Relaxed structures: MgAgSb

In MgAgSb, one Sb atom in 8 was replaced by Si, S or Ge. All runs used one cell of 24 atoms, in which the atoms and the lattice relaxed.

MgAgSb (F-43m), relaxed in LDA (SIESTA):
{"group": "F-43m", "cell": {"a": 6.448}, "sites": [["Ag", "4d", 0.25, 0.25, 0.75], ["Mg", "4b", 0, 0, 0.5], ["Sb", "4a", 0, 0, 0]]}

Si substituting for Sb in MgAgSb (F-43m), 1 in 8, relaxed in r2SCAN (VASP):
{"group": "F-43m", "cell": {"a": 12.899}, "sites": [["Ag", "16e", 0.1184, 0.1184, 0.1184], ["Ag", "16e", 0.1248, 0.1248, 0.6248], ["Mg", "4c", 0.25, 0.25, 0.25], ["Mg", "4d", 0.25, 0.25, 0.75], ["Mg", "24f", 0, 0, 0.2451], ["Sb", "4b", 0, 0, 0.5], ["Sb", "24g", 0.0017, 0.25, 0.25], ["Si", "4a", 0, 0, 0]]}

Si substituting for Sb in MgAgSb (F-43m), 1 in 8, relaxed in PBEsol (VASP):
{"group": "F-43m", "cell": {"a": 12.836}, "sites": [["Ag", "16e", 0.1187, 0.1187, 0.1187], ["Ag", "16e", 0.1248, 0.1248, 0.6248], ["Mg", "4c", 0.25, 0.25, 0.25], ["Mg", "4d", 0.25, 0.25, 0.75], ["Mg", "24f", 0, 0, 0.2457], ["Sb", "4b", 0, 0, 0.5], ["Sb", "24g", 0.0017, 0.25, 0.25], ["Si", "4a", 0, 0, 0]]}

Si substituting for Sb in MgAgSb (F-43m), 1 in 8, relaxed in LDA (SIESTA):
{"group": "F-43m", "cell": {"a": 12.789}, "sites": [["Ag", "16e", 0.1179, 0.1179, 0.1179], ["Ag", "16e", 0.1249, 0.1249, 0.6249], ["Mg", "4c", 0.25, 0.25, 0.25], ["Mg", "4d", 0.25, 0.25, 0.75], ["Mg", "24f", 0, 0, 0.2462], ["Sb", "4b", 0, 0, 0.5], ["Sb", "24g", 0.0019, 0.25, 0.25], ["Si", "4a", 0, 0, 0]]}

S substituting for Sb in MgAgSb (F-43m), 1 in 8, relaxed in r2SCAN (VASP):
{"group": "F-43m", "cell": {"a": 12.964}, "sites": [["Ag", "16e", 0.1247, 0.1247, 0.1247], ["Ag", "16e", 0.1251, 0.1251, 0.6251], ["Mg", "4c", 0.25, 0.25, 0.25], ["Mg", "4d", 0.25, 0.25, 0.75], ["Mg", "24f", 0, 0, 0.2508], ["S", "4a", 0, 0, 0], ["Sb", "4b", 0, 0, 0.5], ["Sb", "24g", 0.0002, 0.25, 0.75]]}

S substituting for Sb in MgAgSb (F-43m), 1 in 8, relaxed in PBEsol (VASP):
{"group": "F-43m", "cell": {"a": 12.887}, "sites": [["Ag", "16e", 0.1244, 0.1244, 0.1244], ["Ag", "16e", 0.1248, 0.1248, 0.6248], ["Mg", "4c", 0.25, 0.25, 0.25], ["Mg", "4d", 0.25, 0.25, 0.75], ["Mg", "24f", 0, 0, 0.2495], ["S", "4a", 0, 0, 0], ["Sb", "4b", 0, 0, 0.5], ["Sb", "24g", 0.0002, 0.25, 0.75]]}

S substituting for Sb in MgAgSb (F-43m), 1 in 8, relaxed in LDA (SIESTA):
{"group": "F-43m", "cell": {"a": 12.835}, "sites": [["Ag", "16e", 0.1235, 0.1235, 0.1235], ["Ag", "16e", 0.1248, 0.1248, 0.6248], ["Mg", "4c", 0.25, 0.25, 0.25], ["Mg", "4d", 0.25, 0.25, 0.75], ["Mg", "24f", 0, 0, 0.2498], ["S", "4a", 0, 0, 0], ["Sb", "4b", 0, 0, 0.5], ["Sb", "24g", 0, 0.25, 0.75]]}

Ge substituting for Sb in MgAgSb (F-43m), 1 in 8, relaxed in r2SCAN (VASP):
{"group": "F-43m", "cell": {"a": 12.922}, "sites": [["Ag", "16e", 0.121, 0.121, 0.121], ["Ag", "16e", 0.1246, 0.1246, 0.6246], ["Ge", "4a", 0, 0, 0], ["Mg", "4c", 0.25, 0.25, 0.25], ["Mg", "4d", 0.25, 0.25, 0.75], ["Mg", "24f", 0, 0, 0.2445], ["Sb", "4b", 0, 0, 0.5], ["Sb", "24g", 0.001, 0.25, 0.25]]}

Ge substituting for Sb in MgAgSb (F-43m), 1 in 8, relaxed in PBEsol (VASP):
{"group": "F-43m", "cell": {"a": 12.862}, "sites": [["Ag", "16e", 0.1213, 0.1213, 0.1213], ["Ag", "16e", 0.1247, 0.1247, 0.6247], ["Ge", "4a", 0, 0, 0], ["Mg", "4c", 0.25, 0.25, 0.25], ["Mg", "4d", 0.25, 0.25, 0.75], ["Mg", "24f", 0, 0, 0.2452], ["Sb", "4b", 0, 0, 0.5], ["Sb", "24g", 0.001, 0.25, 0.25]]}

Ge substituting for Sb in MgAgSb (F-43m), 1 in 8, relaxed in LDA (SIESTA):
{"group": "F-43m", "cell": {"a": 12.812}, "sites": [["Ag", "16e", 0.1208, 0.1208, 0.1208], ["Ag", "16e", 0.1248, 0.1248, 0.6248], ["Ge", "4a", 0, 0, 0], ["Mg", "4c", 0.25, 0.25, 0.25], ["Mg", "4d", 0.25, 0.25, 0.75], ["Mg", "24f", 0, 0, 0.2456], ["Sb", "4b", 0, 0, 0.5], ["Sb", "24g", 0.0012, 0.25, 0.25]]}
